Computed properties of Ga2B2N3Sb (R3m)

Ga2B2N3Sb was derived from Ga2B2N3P (R3m; itself made from BN by substitution) by replacing P by Sb.

Method
VASP relaxed the cell in r2SCAN, with PBE PAW potentials (B, N, Ga_d, Sb), a 520 eV cutoff, Gaussian smearing of 0.1 eV. A copy was also relaxed with the machine-learned potential PET-OMAD-S.

Computing times, on virtual CPUs of a shared Intel Xeon server
Method | k-points | One run
r2SCAN (VASP) | 14×14×14 | 4.3 min on 4 CPUs
HSE06 (VASP) | 8×8×8 | 2.3 h on 16 CPUs
PET-OMAD-S | n/a | under 1 s on 1 CPU
One run is the wall time to compute the 8-atom cell from scratch, at fixed geometry with those k-points, plus any analysis of its bands, orbitals and charges, which differs between methods.

A machine-learned potential finds that this structure, once disturbed, distorts and gains at least 163 meV per atom. The density of states is a broadened average over interpolated bands, and can be 20% or more from the value at the Fermi level itself.

Structure
{"space_group": "R3m (No. 160, hexagonal axes)", "abc_angstrom": [3.209, 3.209, 31.818], "angles": [90, 90, 120], "sites": [["B", "3a", 0, 0, 0.9951], ["B", "3a", 0, 0, 0.7264], ["N", "3a", 0, 0, 0.679], ["N", "3a", 0, 0, 0.1999], ["N", "3a", 0, 0, 0.9486], ["Sb", "3a", 0, 0, 0.4282], ["Ga", "3a", 0, 0, 0.512], ["Ga", "3a", 0, 0, 0.2608]]}

Stability
At 0 K, PET-OMAD-S finds it unstable against strain.

Properties
Property | r2SCAN | PET-OMAD-S
Formation energy (eV/atom) | −0.070 | −0.116
Volume per atom (Å³) | 11.82 | 11.61
Density of states at E_F (states/eV per atom) | 0.11 | n/a

It has no band gap in r2SCAN.